Crystal record: AgTlMnTe2 (F222)

The starting structure is a calculated one, made by putting other elements into a structure from the Materials Project or the Crystallography Open Database and relaxing it with the learned potential PET-OMat.

We optimised the atoms and lattice with plane-wave HSE06 in VASP, keeping the symmetry. For comparison we relaxed it with r2SCAN (VASP) and the machine-learned potential MACE-MPA-0.

Computing times, on virtual CPUs of a shared Intel Xeon server
Method | k-points | One run
HSE06 (VASP) | 3×3×3 | not given
r2SCAN (VASP) | 4×5×5 | not given
TASK (VASP) | 4×5×5 | not given
G0W0@r2SCAN (VASP) | 2×2×2 | not given
evGW0@r2SCAN (VASP) | 2×2×2 | not given
MACE-MPA-0 | n/a | under 1 s on 1 CPU
PBEsol+DMFT (w2dynamics) | 8×8×8 | 7.8 min on 8 CPUs
One run is the wall time to compute the 10-atom cell from scratch, at fixed geometry with those k-points, plus any analysis of its bands, orbitals and charges, which differs between methods. Semilocal runs correct the energies, forces and stresses of HSE06 (VASP) for a coarse k-mesh, and a single run's time leaves them out. DMFT's k-points and times are for primitive cells, which can have fewer atoms, and one run covers its bands and all the iterations of its loop.

To within 0.02 Å, the relaxed crystal has the higher symmetry I-4m2. In a test of crystals so near a higher symmetry, about one in twenty had stopped over 1 meV per atom short of its minimum. Spin-orbit coupling is left out of the properties listed below, though the crystal holds Te and Tl. The formation energy's elemental references include antiferromagnetic fcc Mn. The HSE06 k-mesh is coarse, which can put its gap about 0.05 eV off. Bulk AgTlMnTe2 was computed with one antiparallel order, which can lower its symmetry. At its relaxed geometry under PBEsol, the parallel order ends about 185 meV per magnetic atom higher, and no other order was tried.

The crystal is orthorhombic (F222). Its 10-atom cell in extended XYZ format, in Å:
10
Lattice="4.4352 4.4352 0 -4.4363 4.4363 0 2.2181 -2.2181 7.5683" pbc="T T T"
Mn 0 2.218 3.784
Mn 4.435 2.217 3.784
Ag 2.217 4.435 3.784
Ag 2.218 0 3.784
Te -0.001 4.436 5.541
Te 2.218 2.218 2.028
Te 0 0 5.541
Te -2.218 2.218 2.028
Tl 0 0 0
Tl -0.001 4.436 0

At 0 K, MACE-MPA-0 finds a vibration that is very soft or unstable.

Property | HSE06 | r2SCAN | MACE-MPA-0
Band gap (eV) | 1.51 | 1.02 | n/a
Formation energy (eV/atom) | −0.475 | −0.406 | −0.206
Volume per atom (Å³) | 29.78 | 29.17 | 29.51
Harmonic-mean hole mass (m_e) | n/a | 0.50 | n/a

The self-consistent evGW0@r2SCAN in the program VASP gives a band gap of 1.49 eV. PBEsol in the program VASP disagrees on the band gap, giving 0.43 eV. Dynamical mean-field theory (PBEsol+DMFT in w2dynamics; U = 6 eV and J = 0.76 eV on Mn d; a static U of 2 eV on Te p) describes the paramagnet at 600 K. Such results depend on U and J, and a gap is typically 0.6 eV off. The paramagnet is an insulator, whose states are 7% Mn d just below the gap and 2% just above. It has a gap of about 1.1 eV and unscreened d moments of up to 4.8 μB.